Relaxed structures: NaTaO3

In NaTaO3, every Ta atom was replaced by Nb or Sb. Each began in the structure of NaTaO3, and the atoms and the lattice relaxed within its symmetry.

NaSbO3 (Pm-3m), unstable to distortion according to a learned potential, relaxed in LDA (doubtful):
{"group": "Pm-3m", "cell": {"a": 3.882}, "sites": [["Na", "1a", 0, 0, 0], ["O", "3c", 0, 0.5, 0.5], ["Sb", "1b", 0.5, 0.5, 0.5]]}
